Relaxed structures: Zr3Fe

In Zr3Fe, a fraction x of the Zr atoms was replaced by Hf. Every composition used one cell of 8 atoms with 6 of these sites, and the atoms and the lattice relaxed.

Zr3Fe (Cmcm), relaxed in r2SCAN (VASP):
{"group": "Cmcm", "cell": {"a": 3.256, "b": 10.921, "c": 8.969}, "sites": [["Fe", "4c", 0, 0.2327, 0.25], ["Zr", "4c", 0, 0.0804, 0.75], ["Zr", "8f", 0, 0.3618, 0.5616]]}

Zr3Fe (Cmcm), relaxed in PBEsol (GPAW):
{"group": "Cmcm", "cell": {"a": 3.247, "b": 10.701, "c": 8.809}, "sites": [["Fe", "4c", 0, 0.2308, 0.25], ["Zr", "4c", 0, 0.0795, 0.75], ["Zr", "8f", 0, 0.3624, 0.5588]]}

HfZr2Fe (Cmc21), relaxed in PBEsol (GPAW):
{"group": "Cmc2_1", "cell": {"a": 3.246, "b": 10.725, "c": 8.727}, "sites": [["Fe", "4a", 0, 0.2342, 0.2489], ["Hf", "4a", 0, 0.3618, 0.9407], ["Zr", "4a", 0, 0.0766, 0.7511], ["Zr", "4a", 0, 0.3619, 0.5593]]}

Hf2ZrFe (Cmc21), relaxed in PBEsol (GPAW):
{"group": "Cmc2_1", "cell": {"a": 3.23, "b": 10.661, "c": 8.739}, "sites": [["Fe", "4a", 0, 0.2328, 0.2489], ["Hf", "4a", 0, 0.0758, 0.7511], ["Hf", "4a", 0, 0.3627, 0.941], ["Zr", "4a", 0, 0.3628, 0.559]]}

Hf5ZrFe2 (Cm), relaxed in PBEsol (GPAW):
{"group": "Cm", "cell": {"a": 10.679, "b": 3.231, "c": 8.692, "beta": 90.84}, "sites": [["Fe", "2a", 0.2349, 0, 0.2538], ["Fe", "2a", 0.2646, 0.5, 0.7451], ["Hf", "2a", 0.0735, 0, 0.7515], ["Hf", "2a", 0.1372, 0.5, 0.4429], ["Hf", "2a", 0.3618, 0, 0.9384], ["Hf", "2a", 0.3635, 0, 0.5581], ["Hf", "2a", 0.4257, 0.5, 0.2497], ["Zr", "2a", 0.1387, 0.5, 0.0605]]}

Hf3Fe (Cmcm), relaxed in PBEsol (GPAW):
{"group": "Cmcm", "cell": {"a": 3.23, "b": 10.681, "c": 8.661}, "sites": [["Fe", "4c", 0, 0.2366, 0.25], ["Hf", "4c", 0, 0.0726, 0.75], ["Hf", "8f", 0, 0.3621, 0.5596]]}
